Relaxed structures: NbMoCN

In NbMoCN, one Mo atom in 7 was replaced by Sb or W. All runs used one cell of 28 atoms, in which the atoms and the lattice relaxed.

Sb substituting for Mo in NbMoCN (R3m), 1 in 7, relaxed in PBE (VASP):
{"group": "R3", "cell": {"a": 8.384, "c": 15.347}, "sites": [["C", "3a", 0, 0, 0.1337], ["C", "9b", 0.0631, 0.2403, 0.8162], ["C", "9b", 0.141, 0.703, 0.1455], ["Mo", "9b", 0.0354, 0.247, 0.5444], ["Mo", "9b", 0.1354, 0.6855, 0.8818], ["N", "3a", 0, 0, 0.6454], ["N", "9b", 0.0413, 0.2324, 0.3116], ["N", "9b", 0.1257, 0.7207, 0.6447], ["Nb", "3a", 0, 0, 0.4007], ["Nb", "9b", 0.0463, 0.2486, 0.0651], ["Nb", "9b", 0.1474, 0.7113, 0.3965], ["Sb", "3a", 0, 0, 0.9026]]}

W substituting for Mo in NbMoCN (R3m), 1 in 7, relaxed in PBE (VASP):
{"group": "R3", "cell": {"a": 8.322, "c": 15.257}, "sites": [["C", "3a", 0, 0, 0.8486], ["C", "9b", 0.0621, 0.8267, 0.5187], ["C", "9b", 0.148, 0.4326, 0.8571], ["Mo", "9b", 0.0455, 0.7989, 0.7866], ["Mo", "9b", 0.1535, 0.409, 0.1194], ["N", "3a", 0, 0, 0.3511], ["N", "9b", 0.0422, 0.8129, 0.0206], ["N", "9b", 0.1411, 0.4298, 0.3533], ["Nb", "3a", 0, 0, 0.604], ["Nb", "9b", 0.0495, 0.8053, 0.2717], ["Nb", "9b", 0.141, 0.4285, 0.5989], ["W", "3a", 0, 0, 0.1179]]}
